Relaxed structures: Rh6Zn5B

Films of Rh6Zn5B were cut with (001) or (010) faces. Each has the bulk's composition, and bare surfaces. Indices refer to the conventional cell of the ordered crystal (Immm). The in-plane lattice was held at the bulk's, and all atoms relaxed.

Rh6Zn5B (Immm), relaxed in PBEsol:
{"group": "Immm", "cell": {"a": 4.131, "b": 5.959, "c": 12.249}, "sites": [["B", "2c", 0, 0, 0.5], ["Rh", "4g", 0, 0.2787, 0], ["Rh", "8l", 0, 0.2313, 0.3463], ["Zn", "2b", 0, 0.5, 0.5], ["Zn", "4i", 0, 0, 0.1638], ["Zn", "4j", 0, 0.5, 0.183]]}

The (001) surface of Rh6Zn5B (Immm), 12.2 Å film, relaxed in r2SCAN:
24
Lattice="5.9694 0 0 0 4.1545 0 0 0 23.6093" pbc="T T F"
Zn 0 2.077 6.41
Zn 2.985 2.077 6.706
Rh 1.35 0 6.91
Rh 4.619 0 6.91
B 0 0 8.682
Zn 2.985 0 8.747
Rh 1.327 2.077 8.735
Rh 4.643 2.077 8.735
Rh 1.377 0 10.619
Rh 4.592 0 10.619
Zn 2.985 2.077 10.744
Zn 0 2.077 10.988
Zn 2.985 0 12.621
Zn 0 0 12.866
Rh 1.607 2.077 12.99
Rh 4.362 2.077 12.99
Rh 1.658 0 14.874
Rh 4.311 0 14.874
Zn 0 2.077 14.862
B 2.985 2.077 14.928
Rh 1.635 2.077 16.699
Rh 4.335 2.077 16.699
Zn 0 0 16.904
Zn 2.985 0 17.199

The (001) surface of Rh6Zn5B (Immm), 12.2 Å film, relaxed in PBEsol:
24
Lattice="5.9593 0 0 0 4.1313 0 0 0 23.6093" pbc="T T F"
Zn 0 2.066 6.425
Zn 2.98 2.066 6.719
Rh 1.346 0 6.94
Rh 4.614 0 6.94
B 0 0 8.717
Rh 1.319 2.066 8.747
Rh 4.64 2.066 8.747
Zn 2.98 0 8.765
Rh 1.373 0 10.626
Rh 4.587 0 10.626
Zn 2.98 2.066 10.744
Zn 0 2.066 10.99
Zn 2.98 0 12.619
Zn 0 0 12.866
Rh 1.607 2.066 12.983
Rh 4.352 2.066 12.983
Zn 0 2.066 14.844
Rh 1.66 0 14.863
Rh 4.299 0 14.863
B 2.98 2.066 14.893
Rh 1.634 2.066 16.669
Rh 4.325 2.066 16.669
Zn 0 0 16.89
Zn 2.98 0 17.184

The (010) surface of Rh6Zn5B (Immm), 8.9 Å film, relaxed in r2SCAN:
36
Lattice="12.3096 0 0 0 4.1545 0 0 0 21.7163" pbc="T T F"
Rh 0 0 6.565
Rh 1.365 2.077 6.733
Rh 10.945 2.077 6.733
Zn 2.369 0 7.761
Zn 9.94 0 7.761
Zn 6.155 0 7.887
Zn 4.113 2.077 7.899
Zn 8.196 2.077 7.899
B 0 2.077 8.315
Rh 0 0 9.214
Rh 1.98 2.077 9.295
Rh 10.33 2.077 9.295
Rh 4.244 0 9.444
Rh 8.066 0 9.444
Rh 6.155 2.077 9.454
Zn 2.037 0 10.858
B 6.155 0 10.858
Zn 10.273 0 10.858
Zn 0 2.077 10.858
Zn 3.996 2.077 10.858
Zn 8.313 2.077 10.858
Rh 4.244 0 12.272
Rh 8.066 0 12.272
Rh 6.155 2.077 12.262
Rh 1.98 2.077 12.422
Rh 10.33 2.077 12.422
Rh 0 0 12.502
B 0 2.077 13.401
Zn 6.155 0 13.829
Zn 4.113 2.077 13.817
Zn 8.196 2.077 13.817
Zn 2.369 0 13.955
Zn 9.94 0 13.955
Rh 1.365 2.077 14.983
Rh 10.945 2.077 14.983
Rh 0 0 15.151

The (010) surface of Rh6Zn5B (Immm), 8.9 Å film, relaxed in PBEsol:
36
Lattice="12.2492 0 0 0 4.1313 0 0 0 21.7163" pbc="T T F"
Rh 0 0 6.593
Rh 1.355 2.066 6.737
Rh 10.894 2.066 6.737
Zn 2.369 0 7.761
Zn 9.881 0 7.761
Zn 6.125 0 7.88
Zn 4.101 2.066 7.893
Zn 8.148 2.066 7.893
B 0 2.066 8.328
Rh 0 0 9.223
Rh 1.974 2.066 9.29
Rh 10.275 2.066 9.29
Rh 4.226 0 9.453
Rh 8.023 0 9.453
Rh 6.125 2.066 9.466
Zn 2.029 0 10.858
B 6.125 0 10.858
Zn 10.22 0 10.858
Zn 0 2.066 10.858
Zn 3.974 2.066 10.858
Zn 8.275 2.066 10.858
Rh 4.226 0 12.263
Rh 8.023 0 12.263
Rh 6.125 2.066 12.25
Rh 1.974 2.066 12.426
Rh 10.275 2.066 12.426
Rh 0 0 12.494
B 0 2.066 13.388
Zn 6.125 0 13.836
Zn 4.101 2.066 13.823
Zn 8.148 2.066 13.823
Zn 2.369 0 13.955
Zn 9.881 0 13.955
Rh 1.355 2.066 14.979
Rh 10.894 2.066 14.979
Rh 0 0 15.123
